Trigonal Ti8Ga4CN3 from first principles

The starting structure is a calculated one, made by putting other elements into a structure from the Materials Project or the Crystallography Open Database and relaxing it with the learned potential PET-OMat.

r2SCAN: meta-GGA DFT (VASP), gave the structure
MACE-MPA-0: machine-learned potential, relaxed for itself
HSE06: hybrid DFT (VASP), at the r2SCAN geometry

Computing times, on virtual CPUs of a shared Intel Xeon server
Method | k-points | One run
r2SCAN (VASP) | 12×12×1 | 4.2 min on 6 CPUs
MS-PBEl (VASP) | 12×12×1 | 9.6 min on 2 CPUs
LAK (VASP) | 12×12×1 | 70 min on 2 CPUs
HSE06 (VASP) | 12×12×1 | 90 min on 16 CPUs
MACE-MPA-0 | n/a | under 1 s on 1 CPU
One run is the wall time to compute the 16-atom cell from scratch, at fixed geometry with those k-points, plus any analysis of its bands, orbitals and charges, which differs between methods. HSE06 (VASP) takes its exact exchange from every second k-point along each axis.

The formation energy's elemental references include diamond-cubic C. HSE06 tends to make a metal's bands too wide and its moments too large, so a GGA is often nearer to measurement. The density of states is a broadened average over interpolated bands, and can be 20% or more from the value at the Fermi level itself. The k-mesh alone can make changes of about 3% in the density of states, so its trend here is hardly resolved.

The crystal is trigonal, P-3m1 (No. 164), with a = 3.022 Å, c = 26.527 Å. Its sites are C 1a (0, 0, 0); N 1b (0, 0, 1/2), 2c (0, 0, 0.2509); Ti 2d (1/3, 2/3, 0.0437), 2d (1/3, 2/3, 0.2079), 2d (2/3, 1/3, 0.4567), 2d (2/3, 1/3, 0.2944); Ga 2d (1/3, 2/3, 0.3755), 2d (2/3, 1/3, 0.1262).

At 0 K, MACE-MPA-0 finds no imaginary vibration in a supercell of 64 atoms.

Property | Method and value
Formation energy (eV/atom) | r2SCAN gives −1.228, MACE-MPA-0 gives −1.129
Bulk modulus (GPa) | MACE-MPA-0 gives 147
Density of states within 0.4 eV of E_F (states/eV per atom) | r2SCAN gives 0.41, HSE06 gives 0.29